Relaxed structures: Sn2Ge3Se3Te2

A uniaxial stress strained Sn2Ge3Se3Te2 along [010]. Positive strain is tensile. Indices refer to the conventional cell of the ordered crystal (Cm). On the hexagonal axes of the simpler crystal in which Ge and Se aren't told apart, [010] is of the type <11-20>. The atoms and the rest of the lattice relaxed, so that the only stress is the imposed one.

Sn2Ge3Se3Te2 (started in R3m), relaxed in PBE (SIESTA):
{"group": "Cm", "cell": {"a": 7.315, "b": 4.22, "c": 18.112, "beta": 97.68}, "sites": [["Ge", "2a", 0.1959, 0, 0.59], ["Ge", "2a", 0.2949, 0.5, 0.387], ["Ge", "2a", 0.4022, 0, 0.2074], ["Se", "2a", 0.105, 0, 0.3141], ["Se", "2a", 0.3018, 0, 0.9041], ["Se", "2a", 0.3998, 0.5, 0.6976], ["Sn", "2a", 0.0949, 0.5, 0.784], ["Sn", "2a", 0.497, 0.5, 0.9906], ["Te", "2a", 0.0011, 0.5, 0.5038], ["Te", "2a", 0.2073, 0.5, 0.1215]]}

Sn2Ge3Se3Te2 (R3m), -1.2% uniaxial strain along [010], relaxed in PBEsol (VASP):
{"group": "Cm", "cell": {"a": 7.172, "b": 4.077, "c": 17.444, "beta": 97.36}, "sites": [["Ge", "2a", 0.1954, 0, 0.5921], ["Ge", "2a", 0.2925, 0.5, 0.3886], ["Ge", "2a", 0.4022, 0, 0.2109], ["Se", "2a", 0.1053, 0, 0.3124], ["Se", "2a", 0.3024, 0, 0.9015], ["Se", "2a", 0.4001, 0.5, 0.6946], ["Sn", "2a", 0.095, 0.5, 0.7852], ["Sn", "2a", 0.4972, 0.5, 0.9923], ["Te", "2a", 0.0016, 0.5, 0.5017], ["Te", "2a", 0.2082, 0.5, 0.1207]]}

Sn2Ge3Se3Te2 (R3m), -1.2% uniaxial strain along [010], relaxed in PBE (SIESTA):
{"group": "Cm", "cell": {"a": 7.347, "b": 4.171, "c": 18.147, "beta": 97.06}, "sites": [["Ge", "2a", 0.1945, 0, 0.5899], ["Ge", "2a", 0.2902, 0.5, 0.3875], ["Ge", "2a", 0.4001, 0, 0.2075], ["Se", "2a", 0.1063, 0, 0.3144], ["Se", "2a", 0.3037, 0, 0.904], ["Se", "2a", 0.4026, 0.5, 0.6973], ["Sn", "2a", 0.0951, 0.5, 0.7839], ["Sn", "2a", 0.4962, 0.5, 0.9906], ["Te", "2a", 0.0033, 0.5, 0.5035], ["Te", "2a", 0.2081, 0.5, 0.1214]]}

Sn2Ge3Se3Te2 (R3m), +1.2% uniaxial strain along [010], relaxed in PBEsol (VASP):
{"group": "Cm", "cell": {"a": 7.128, "b": 4.177, "c": 17.312, "beta": 98.36}, "sites": [["Ge", "2a", 0.1993, 0, 0.5926], ["Ge", "2a", 0.2993, 0.5, 0.3887], ["Ge", "2a", 0.4047, 0, 0.211], ["Se", "2a", 0.1027, 0, 0.312], ["Se", "2a", 0.2988, 0, 0.9012], ["Se", "2a", 0.3968, 0.5, 0.6947], ["Sn", "2a", 0.0956, 0.5, 0.7855], ["Sn", "2a", 0.4976, 0.5, 0.9923], ["Te", "2a", 0.2055, 0.5, 0.1203], ["Te", "2a", 0.4997, 0, 0.5017]]}

Sn2Ge3Se3Te2 (R3m), +1.2% uniaxial strain along [010], relaxed in PBE (SIESTA):
{"group": "Cm", "cell": {"a": 7.295, "b": 4.273, "c": 18.049, "beta": 98.38}, "sites": [["Ge", "2a", 0.1983, 0, 0.5904], ["Ge", "2a", 0.3007, 0.5, 0.387], ["Ge", "2a", 0.4052, 0, 0.2073], ["Se", "2a", 0.1032, 0, 0.3138], ["Se", "2a", 0.2994, 0, 0.904], ["Se", "2a", 0.3959, 0.5, 0.6976], ["Sn", "2a", 0.0941, 0.5, 0.7842], ["Sn", "2a", 0.4977, 0.5, 0.9906], ["Te", "2a", 0.2064, 0.5, 0.121], ["Te", "2a", 0.4991, 0, 0.5039]]}

Sn2Ge3Se3Te2 (R3m), +2.4% uniaxial strain along [010], relaxed in PBEsol (VASP):
{"group": "Cm", "cell": {"a": 7.112, "b": 4.226, "c": 17.247, "beta": 98.79}, "sites": [["Ge", "2a", 0.2009, 0, 0.5928], ["Ge", "2a", 0.3021, 0.5, 0.3887], ["Ge", "2a", 0.4054, 0, 0.211], ["Se", "2a", 0.1015, 0, 0.3118], ["Se", "2a", 0.2974, 0, 0.9011], ["Se", "2a", 0.3957, 0.5, 0.6948], ["Sn", "2a", 0.0959, 0.5, 0.7856], ["Sn", "2a", 0.4978, 0.5, 0.9923], ["Te", "2a", 0.2043, 0.5, 0.12], ["Te", "2a", 0.499, 0, 0.5017]]}

Sn2Ge3Se3Te2 (R3m), +2.4% uniaxial strain along [010], relaxed in PBE (SIESTA):
{"group": "Cm", "cell": {"a": 7.277, "b": 4.323, "c": 17.973, "beta": 98.81}, "sites": [["Ge", "2a", 0.1995, 0, 0.5907], ["Ge", "2a", 0.3026, 0.5, 0.3873], ["Ge", "2a", 0.4061, 0, 0.2075], ["Se", "2a", 0.1021, 0, 0.3138], ["Se", "2a", 0.2984, 0, 0.9038], ["Se", "2a", 0.3949, 0.5, 0.6975], ["Sn", "2a", 0.0943, 0.5, 0.7843], ["Sn", "2a", 0.4981, 0.5, 0.9906], ["Te", "2a", 0.2055, 0.5, 0.1207], ["Te", "2a", 0.4984, 0, 0.5038]]}

Sn2Ge3Se3Te2 (R3m), +2.4% uniaxial strain along [010], other dimensions held, relaxed in PBEsol (VASP):
{"group": "Cm", "cell": {"a": 7.148, "b": 4.226, "c": 17.385, "beta": 97.93}, "sites": [["Ge", "2a", 0.1, 0.5, 0.79], ["Ge", "2a", 0.2058, 0, 0.6121], ["Ge", "2a", 0.3047, 0.5, 0.4082], ["Se", "2a", 0.0988, 0, 0.3042], ["Se", "2a", 0.1972, 0.5, 0.0978], ["Se", "2a", 0.3949, 0.5, 0.6872], ["Sn", "2a", 0.0029, 0, 0.0085], ["Sn", "2a", 0.4048, 0, 0.2151], ["Te", "2a", 0.2932, 0, 0.8793], ["Te", "2a", 0.4978, 0, 0.4976]]}

Sn2Ge3Se3Te2 (R3m), +2.4% uniaxial strain along [010], other dimensions held, relaxed in PBE (SIESTA):
{"group": "Cm", "cell": {"a": 7.313, "b": 4.323, "c": 18.118, "beta": 97.78}, "sites": [["Ge", "2a", 0.0997, 0.5, 0.7936], ["Ge", "2a", 0.2047, 0, 0.6136], ["Ge", "2a", 0.3037, 0.5, 0.4102], ["Se", "2a", 0.0993, 0, 0.3015], ["Se", "2a", 0.1971, 0.5, 0.0952], ["Se", "2a", 0.3956, 0.5, 0.6854], ["Sn", "2a", 0.0033, 0, 0.01], ["Sn", "2a", 0.406, 0, 0.2164], ["Te", "2a", 0.2932, 0, 0.8787], ["Te", "2a", 0.4973, 0, 0.4954]]}
